Crystal record: Sn4PbSTe4 (R3m)

Sn4PbSTe4 was built from Sn4GeSTe4 (R3m; itself made from Sn4GeSeTe4 by substitution) by replacing Ge by Pb.

Method
Structure relaxed by PBE in the program VASP. Also run on that structure: the hybrid PBEsol0 (VASP) and r2SCAN (VASP). Relaxed separately: the machine-learned potential SevenNet-0.

Computing times, on virtual CPUs of a shared server
Method | k-points | One run
PBE (VASP) | 7×7×7 | 3.3 min on 4 CPUs
r2SCAN (VASP) | 7×7×7 | 12 min on 2 CPUs
PBEsol0 (VASP) | 4×4×4 | 5.6 min on 16 CPUs
SevenNet-0 | n/a | under 1 s on 1 CPU
One run is the wall time to compute the 10-atom cell from scratch, at fixed geometry with those k-points, plus any analysis of its bands, orbitals and charges, which differs between methods.

Spin-orbit coupling is left out of the properties listed below, though the crystal holds Pb and Te. The formation energy's elemental references include the S8 molecule.

Structure
The crystal is trigonal (R3m). Its primitive cell in extended XYZ format, in Å:
10
Lattice="0.5276 -3.8368 2.236 -0.5276 3.8368 2.236 -18.0578 -3.7864 -2.236" pbc="T T T"
S -1.621 -1.526 2.236
Pb -0.381 -0.052 0
Sn -3.665 0.799 2.236
Sn -7.076 -2.276 2.236
Sn -10.999 -1.513 0
Sn -14.388 -4.585 0
Te -5.233 -0.72 0
Te -9.16 0.043 2.236
Te -12.546 -3.028 2.236
Te -16.454 -2.263 0

Properties
Property | Method and value
Band gap (eV) | PBE gives 0.24, PBEsol0 gives 0.85, r2SCAN gives 0.32
Formation energy (eV/atom) | PBE gives −0.326, SevenNet-0 gives −0.357
Volume per atom (Å³) | PBE gives 31.88, SevenNet-0 gives 31.72
Harmonic-mean electron mass (m_e) | r2SCAN gives 0.156
Harmonic-mean hole mass (m_e) | r2SCAN gives 0.16

The PBE gap is so narrow that the bands may be crossed or inverted.

Stability
At 0 K, SevenNet-0 finds it unstable, with imaginary vibration at the zone centre (down to 45i cm⁻¹).